Computed properties of SrPt2In2 (C2/m)

The starting structure is a calculated one, made by putting other elements into a structure from the Materials Project or the Crystallography Open Database and relaxing it with the learned potential PET-OMat.

r2SCAN: meta-GGA DFT (our DFT code), gave the structure
PBEsol: plane-wave DFT (our DFT code), relaxed for itself
MACE-MPA-0: machine-learned potential, relaxed for itself

Computing times, on virtual CPUs of a shared AMD EPYC server
Method | k-points | One run
r2SCAN (our DFT code) | 9×9×7 | 89 s on 1 CPU
r2SCAN (VASP) | 9×9×7 | not given
PBEsol (our DFT code) | 9×9×7 | 52 s on 1 CPU
r2SCAN+SOC (our DFT code) | 9×9×7 | 95 s on 2 CPUs
HSE06 (our DFT code) | 9×9×7 | 53 s on 8 CPUs
MACE-MPA-0 | n/a | under 1 s on 1 CPU
One run is the wall time to compute the 5-atom cell from scratch, at fixed geometry with those k-points, plus any analysis of its bands, orbitals and charges, which differs between methods.

The density of states is a broadened average over interpolated bands, and can be 20% or more from the value at the Fermi level itself.

Monoclinic, C2/m (No. 12), with a = 10.571 Å, b = 4.468 Å, c = 5.307 Å, β = 107.4°
Sr 2a (0, 0, 0)
In 4i (0.3478, 0, 0.415)
Pt 4i (0.7350, 0, 0.146)

At 0 K, PBEsol finds no imaginary vibration at the zone centre.

Property | Method and value
Formation energy (eV/atom) | r2SCAN gives −0.781, PBEsol gives −0.644, MACE-MPA-0 gives −0.674
Volume per atom (Å³) | r2SCAN gives 23.91, PBEsol gives 23.37, MACE-MPA-0 gives 24.80
Bulk modulus (GPa) | PBEsol gives 76, MACE-MPA-0 gives 57
Density of states at E_F (states/eV per atom) | r2SCAN gives 0.38, PBEsol gives 0.42
Shear modulus (GPa) | PBEsol gives 25, MACE-MPA-0 gives 24
Debye temperature from elasticity (K) | PBEsol gives 183, MACE-MPA-0 gives 183
Highest phonon at Γ (cm⁻¹) | PBEsol gives 167, MACE-MPA-0 gives 142

It has no band gap in r2SCAN. It has none in HSE06 either.